Relaxed structures: Pt5SSe8Te

One point defect at a time was put into Pt5SSe8Te: Pt vacancy (site 1 of 5); S-on-Pt antisite (site 1 of 5); Se-on-Pt antisite (site 1 of 5). The perfect cell has 45 atoms. Its lattice was held, and the atoms relaxed.

Pt5SSe8Te (P3m1), relaxed in rVV10:
{"group": "P3m1", "cell": {"a": 3.839, "c": 25.753}, "sites": [["Pt", "1a", 0, 0, 0.0041], ["Pt", "1a", 0, 0, 0.2028], ["Pt", "1a", 0, 0, 0.4013], ["Pt", "1a", 0, 0, 0.5899], ["Pt", "1a", 0, 0, 0.8053], ["S", "1c", "2/3", "1/3", 0.4467], ["Se", "1b", "1/3", "2/3", 0.1519], ["Se", "1b", "1/3", "2/3", 0.3513], ["Se", "1b", "1/3", "2/3", 0.5389], ["Se", "1b", "1/3", "2/3", 0.9532], ["Se", "1c", "2/3", "1/3", 0.055], ["Se", "1c", "2/3", "1/3", 0.2537], ["Se", "1c", "2/3", "1/3", 0.6407], ["Se", "1c", "2/3", "1/3", 0.858], ["Te", "1b", "1/3", "2/3", 0.7472]]}

Pt5SSe8Te (P3m1), relaxed in r2SCAN+rVV10:
{"group": "P3m1", "cell": {"a": 3.745, "c": 26.174}, "sites": [["Pt", "1a", 0, 0, 0.1917], ["Pt", "1a", 0, 0, 0.4122], ["Pt", "1a", 0, 0, 0.599], ["Pt", "1a", 0, 0, 0.7978], ["Pt", "1a", 0, 0, 0.996], ["S", "1c", "2/3", "1/3", 0.555], ["Se", "1b", "1/3", "2/3", 0.0453], ["Se", "1b", "1/3", "2/3", 0.4614], ["Se", "1b", "1/3", "2/3", 0.6475], ["Se", "1b", "1/3", "2/3", 0.8471], ["Se", "1c", "2/3", "1/3", 0.1407], ["Se", "1c", "2/3", "1/3", 0.3628], ["Se", "1c", "2/3", "1/3", 0.7485], ["Se", "1c", "2/3", "1/3", 0.9467], ["Te", "1b", "1/3", "2/3", 0.2483]]}

A neutral Pt vacancy (site 1 of 5) in Pt5SSe8Te (P3m1), 45-atom cell, relaxed in r2SCAN+D3(BJ):
{"group": "P31m", "cell": {"a": 6.486, "c": 26.009}, "sites": [["Pt", "1a", 0, 0, 0.1942], ["Pt", "1a", 0, 0, 0.3964], ["Pt", "1a", 0, 0, 0.5895], ["Pt", "1a", 0, 0, 0.8182], ["Pt", "2b", "1/3", "2/3", 0.0065], ["Pt", "2b", "1/3", "2/3", 0.1938], ["Pt", "2b", "1/3", "2/3", 0.3963], ["Pt", "2b", "1/3", "2/3", 0.5895], ["Pt", "2b", "1/3", "2/3", 0.8173], ["S", "3c", 0, 0.3332, 0.4407], ["Se", "3c", 0, 0.3334, 0.6393], ["Se", "3c", 0, 0.3334, 0.2433], ["Se", "3c", 0, 0.3375, 0.8694], ["Se", "3c", 0, 0.3432, 0.0565], ["Se", "3c", 0, 0.6554, 0.9563], ["Se", "3c", 0, 0.6643, 0.1438], ["Se", "3c", 0, 0.6667, 0.3474], ["Se", "3c", 0, 0.6667, 0.5399], ["Te", "3c", 0, 0.6684, 0.7603]]}

A neutral Pt vacancy (site 1 of 5) in Pt5SSe8Te (P3m1), 45-atom cell, relaxed in rVV10:
{"group": "P31m", "cell": {"a": 6.649, "c": 25.753}, "sites": [["Pt", "1a", 0, 0, 0.1888], ["Pt", "1a", 0, 0, 0.4091], ["Pt", "1a", 0, 0, 0.601], ["Pt", "1a", 0, 0, 0.8017], ["Pt", "2b", "1/3", "2/3", 0.1898], ["Pt", "2b", "1/3", "2/3", 0.4091], ["Pt", "2b", "1/3", "2/3", 0.601], ["Pt", "2b", "1/3", "2/3", 0.8018], ["Pt", "2b", "1/3", "2/3", 0.9949], ["S", "3c", 0, 0.6669, 0.5556], ["Se", "3c", 0, 0.3331, 0.4601], ["Se", "3c", 0, 0.3334, 0.6512], ["Se", "3c", 0, 0.3362, 0.8536], ["Se", "3c", 0, 0.3449, 0.0466], ["Se", "3c", 0, 0.6567, 0.9435], ["Se", "3c", 0, 0.662, 0.1358], ["Se", "3c", 0, 0.6664, 0.358], ["Se", "3c", 0, 0.6667, 0.7512], ["Te", "3c", 0, 0.3316, 0.2478]]}

A neutral S-on-Pt antisite (site 1 of 5) in Pt5SSe8Te (P3m1), 45-atom cell, relaxed in r2SCAN+D3(BJ):
{"group": "P31m", "cell": {"a": 6.486, "c": 26.009}, "sites": [["Pt", "1a", 0, 0, 0.2029], ["Pt", "1a", 0, 0, 0.4009], ["Pt", "1a", 0, 0, 0.5881], ["Pt", "1a", 0, 0, 0.8076], ["Pt", "2b", "1/3", "2/3", 0.0043], ["Pt", "2b", "1/3", "2/3", 0.2027], ["Pt", "2b", "1/3", "2/3", 0.4009], ["Pt", "2b", "1/3", "2/3", 0.5881], ["Pt", "2b", "1/3", "2/3", 0.807], ["S", "1a", 0, 0, 0.0041], ["S", "3c", 0, 0.3333, 0.4451], ["Se", "3c", 0, 0.333, 0.2521], ["Se", "3c", 0, 0.3335, 0.6377], ["Se", "3c", 0, 0.3355, 0.8588], ["Se", "3c", 0, 0.3432, 0.0563], ["Se", "3c", 0, 0.659, 0.9524], ["Se", "3c", 0, 0.6662, 0.1529], ["Se", "3c", 0, 0.6667, 0.3522], ["Se", "3c", 0, 0.6668, 0.5386], ["Te", "3c", 0, 0.6683, 0.7505]]}

A neutral S-on-Pt antisite (site 1 of 5) in Pt5SSe8Te (P3m1), 45-atom cell, relaxed in rVV10:
{"group": "P31m", "cell": {"a": 6.649, "c": 25.753}, "sites": [["Pt", "1a", 0, 0, 0.1948], ["Pt", "1a", 0, 0, 0.4103], ["Pt", "1a", 0, 0, 0.5988], ["Pt", "1a", 0, 0, 0.7966], ["Pt", "2b", "1/3", "2/3", 0.1951], ["Pt", "2b", "1/3", "2/3", 0.4103], ["Pt", "2b", "1/3", "2/3", 0.5988], ["Pt", "2b", "1/3", "2/3", 0.7967], ["Pt", "2b", "1/3", "2/3", 0.9958], ["S", "1a", 0, 0, 0.996], ["S", "3c", 0, 0.6668, 0.5535], ["Se", "3c", 0, 0.3331, 0.4613], ["Se", "3c", 0, 0.3333, 0.6488], ["Se", "3c", 0, 0.3342, 0.848], ["Se", "3c", 0, 0.3436, 0.0492], ["Se", "3c", 0, 0.6553, 0.9423], ["Se", "3c", 0, 0.6647, 0.1418], ["Se", "3c", 0, 0.6665, 0.3596], ["Se", "3c", 0, 0.6671, 0.746], ["Te", "3c", 0, 0.3321, 0.2529]]}

A neutral Se-on-Pt antisite (site 1 of 5) in Pt5SSe8Te (P3m1), 45-atom cell, relaxed in r2SCAN+D3(BJ):
{"group": "P31m", "cell": {"a": 6.486, "c": 26.009}, "sites": [["Pt", "1a", 0, 0, 0.2054], ["Pt", "1a", 0, 0, 0.4018], ["Pt", "1a", 0, 0, 0.5878], ["Pt", "1a", 0, 0, 0.8046], ["Pt", "2b", "1/3", "2/3", 0.0041], ["Pt", "2b", "1/3", "2/3", 0.205], ["Pt", "2b", "1/3", "2/3", 0.4017], ["Pt", "2b", "1/3", "2/3", 0.5877], ["Pt", "2b", "1/3", "2/3", 0.8046], ["S", "3c", 0, 0.3333, 0.4459], ["Se", "1a", 0, 0, 0.0041], ["Se", "3c", 0, 0.3334, 0.6372], ["Se", "3c", 0, 0.3336, 0.2544], ["Se", "3c", 0, 0.3338, 0.8562], ["Se", "3c", 0, 0.3502, 0.0575], ["Se", "3c", 0, 0.6519, 0.9509], ["Se", "3c", 0, 0.6667, 0.3531], ["Se", "3c", 0, 0.6668, 0.5383], ["Se", "3c", 0, 0.6673, 0.1553], ["Te", "3c", 0, 0.6673, 0.748]]}

A neutral Se-on-Pt antisite (site 1 of 5) in Pt5SSe8Te (P3m1), 45-atom cell, relaxed in rVV10:
{"group": "P31m", "cell": {"a": 6.649, "c": 25.753}, "sites": [["Pt", "1a", 0, 0, 0.1969], ["Pt", "1a", 0, 0, 0.4106], ["Pt", "1a", 0, 0, 0.5982], ["Pt", "1a", 0, 0, 0.7948], ["Pt", "2b", "1/3", "2/3", 0.1969], ["Pt", "2b", "1/3", "2/3", 0.4106], ["Pt", "2b", "1/3", "2/3", 0.5982], ["Pt", "2b", "1/3", "2/3", 0.7952], ["Pt", "2b", "1/3", "2/3", 0.9958], ["S", "3c", 0, 0.6668, 0.5529], ["Se", "1a", 0, 0, 0.996], ["Se", "3c", 0, 0.333, 0.8464], ["Se", "3c", 0, 0.3332, 0.4615], ["Se", "3c", 0, 0.3333, 0.6482], ["Se", "3c", 0, 0.35, 0.0505], ["Se", "3c", 0, 0.6493, 0.941], ["Se", "3c", 0, 0.6662, 0.1437], ["Se", "3c", 0, 0.6666, 0.3599], ["Se", "3c", 0, 0.6667, 0.7445], ["Te", "3c", 0, 0.3327, 0.2547]]}

A neutral Se-on-Pt antisite (site 1 of 5) in Pt5SSe8Te (P3m1), 45-atom cell, relaxed in r2SCAN+rVV10:
{"group": "P31m", "cell": {"a": 6.487, "c": 26.174}, "sites": [["Pt", "1a", 0, 0, 0.2056], ["Pt", "1a", 0, 0, 0.4016], ["Pt", "1a", 0, 0, 0.5872], ["Pt", "1a", 0, 0, 0.8049], ["Pt", "2b", "1/3", "2/3", 0.0043], ["Pt", "2b", "1/3", "2/3", 0.2051], ["Pt", "2b", "1/3", "2/3", 0.4016], ["Pt", "2b", "1/3", "2/3", 0.5872], ["Pt", "2b", "1/3", "2/3", 0.8049], ["S", "3c", 0, 0.3333, 0.4456], ["Se", "1a", 0, 0, 0.0043], ["Se", "3c", 0, 0.3334, 0.6365], ["Se", "3c", 0, 0.3337, 0.2543], ["Se", "3c", 0, 0.3338, 0.8562], ["Se", "3c", 0, 0.3504, 0.0575], ["Se", "3c", 0, 0.6518, 0.9514], ["Se", "3c", 0, 0.6667, 0.3531], ["Se", "3c", 0, 0.6668, 0.538], ["Se", "3c", 0, 0.6674, 0.1557], ["Te", "3c", 0, 0.6673, 0.7486]]}
